Relaxed structures: MnBr2

Hydrostatic pressure was applied to MnBr2. The atoms and the lattice relaxed at each pressure.

MnBr2 (C2/m), spin-polarized, unstable to distortion according to a learned potential, relaxed in rev-vdW-DF2 (VASP):
{"group": "C2/m", "cell": {"a": 6.626, "b": 3.822, "c": 6.208, "beta": 90.23}, "sites": [["Br", "4i", 0.1664, 0.5, 0.2439], ["Mn", "2a", 0, 0, 0]]}

MnBr2 (C2/m), spin-polarized, unstable to distortion according to a learned potential, relaxed in vdW-DF-C09 (SIESTA):
{"group": "C2/m", "cell": {"a": 6.534, "b": 3.775, "c": 6.116, "beta": 90.2}, "sites": [["Br", "4i", 0.1666, 0.5, 0.2501], ["Mn", "2a", 0, 0, 0]]}

MnBr2 (C2/m), at 0.5 GPa, spin-polarized, relaxed in rev-vdW-DF2 (VASP):
{"group": "C2/m", "cell": {"a": 6.594, "b": 3.806, "c": 6.124, "beta": 90.24}, "sites": [["Br", "4i", 0.1664, 0.5, 0.2475], ["Mn", "2a", 0, 0, 0]]}

MnBr2 (C2/m), at 0.5 GPa, spin-polarized, relaxed in vdW-DF-C09 (SIESTA):
{"group": "C2/m", "cell": {"a": 6.506, "b": 3.761, "c": 6.053, "beta": 90.13}, "sites": [["Br", "4i", 0.1664, 0.5, 0.2528], ["Mn", "2a", 0, 0, 0]]}

MnBr2 (C2/m), at 1 GPa, spin-polarized, relaxed in rev-vdW-DF2 (VASP):
{"group": "C2/m", "cell": {"a": 6.565, "b": 3.79, "c": 6.058, "beta": 90.23}, "sites": [["Br", "4i", 0.1664, 0.5, 0.2503], ["Mn", "2a", 0, 0, 0]]}

MnBr2 (C2/m), at 1 GPa, spin-polarized, relaxed in vdW-DF-C09 (SIESTA):
{"group": "C2/m", "cell": {"a": 6.479, "b": 3.747, "c": 6.005, "beta": 90.12}, "sites": [["Br", "4i", 0.1664, 0.5, 0.2551], ["Mn", "2a", 0, 0, 0]]}

MnBr2 (C2/m), at 1.5 GPa, spin-polarized, relaxed in rev-vdW-DF2 (VASP):
{"group": "C2/m", "cell": {"a": 6.538, "b": 3.776, "c": 6.005, "beta": 90.24}, "sites": [["Br", "4i", 0.1664, 0.5, 0.2527], ["Mn", "2a", 0, 0, 0]]}

MnBr2 (C2/m), at 1.5 GPa, spin-polarized, relaxed in vdW-DF-C09 (SIESTA):
{"group": "C2/m", "cell": {"a": 6.453, "b": 3.733, "c": 5.966, "beta": 90.13}, "sites": [["Br", "4i", 0.1664, 0.5, 0.2571], ["Mn", "2a", 0, 0, 0]]}
